Relaxed structures: MnCoSi

In MnCoSi, a fraction x of the Co atoms was replaced by Ir. Every composition used one cell of 12 atoms with 4 of these sites, and the atoms and the lattice relaxed.

MnIrSi (Pnma), spin-polarized, relaxed in LDA (VASP):
{"group": "Pnma", "cell": {"a": 5.782, "b": 3.801, "c": 7.135}, "sites": [["Ir", "4c", 0.1625, 0.25, 0.563], ["Mn", "4c", 0.0338, 0.25, 0.186], ["Si", "4c", 0.2488, 0.75, 0.3803]]}
